Relaxed structures: Ba2FeNbO6

One point defect at a time was put into Ba2FeNbO6: O vacancy (next to 2 Nb); Ba vacancy. The perfect cell has 30 atoms. Its lattice was held, and the atoms relaxed.

A neutral O vacancy (next to 2 Nb) in Ba2FeNbO6 (P4/mmm), 30-atom cell, spin-polarized, not the ground state, relaxed in PBEsol:
{"group": "P2/m", "cell": {"a": 5.635, "b": 8.204, "c": 8.909, "beta": 108.43}, "sites": [["Ba", "2l", 0.5, 0.2186, 0.5], ["Ba", "4o", 0.1603, 0.2205, 0.8294], ["Fe", "1c", 0, 0, 0.5], ["Fe", "2m", 0.3352, 0, 0.1608], ["Nb", "1f", 0, 0.5, 0.5], ["Nb", "2n", 0.3251, 0.5, 0.1807], ["O", "1a", 0, 0, 0], ["O", "1b", 0, 0.5, 0], ["O", "1d", 0.5, 0, 0], ["O", "2k", 0, 0.2633, 0.5], ["O", "2m", 0.1774, 0, 0.327], ["O", "2m", 0.3313, 0, 0.667], ["O", "2n", 0.2001, 0.5, 0.3497], ["O", "2n", 0.3192, 0.5, 0.6856], ["O", "4o", 0.3533, 0.273, 0.1441]]}

A neutral Ba vacancy in Ba2FeNbO6 (P4/mmm), 30-atom cell, spin-polarized, not the ground state, relaxed in PBEsol:
{"group": "Cmm2", "cell": {"a": 5.635, "b": 16.904, "c": 8.204}, "sites": [["Ba", "2b", 0, 0.5, 0.7768], ["Ba", "4e", 0, 0.1667, 0.2288], ["Ba", "4e", 0, 0.1685, 0.7657], ["Fe", "2a", 0, 0, 0.9943], ["Fe", "4e", 0, 0.337, 0.0068], ["Nb", "2a", 0, 0, 0.4717], ["Nb", "4e", 0, 0.3356, 0.4965], ["O", "2a", 0, 0, 0.2476], ["O", "2a", 0, 0, 0.7732], ["O", "4c", 0.25, 0.25, 0.0031], ["O", "4c", 0.25, 0.25, 0.4988], ["O", "4e", 0, 0.3303, 0.2606], ["O", "4e", 0, 0.3325, 0.7368], ["O", "8f", 0.2414, 0.0832, 0.5063], ["O", "8f", 0.2434, 0.4114, 0.9971]]}
